Relaxed structures: CaS

In CaS, every S atom was replaced by O, Se or Te. Each began in the structure of CaS, and the atoms and the lattice relaxed within its symmetry.

CaO (Fm-3m), relaxed in PBE (VASP):
{"group": "Fm-3m", "cell": {"a": 4.839}, "sites": [["Ca", "4a", 0, 0, 0], ["O", "4b", 0, 0, 0.5]]}

CaSe (Fm-3m), held on the lattice of CaS, relaxed in PBE (VASP):
{"group": "Fm-3m", "cell": {"a": 5.717}, "sites": [["Ca", "4a", 0, 0, 0], ["Se", "4b", 0, 0, 0.5]]}
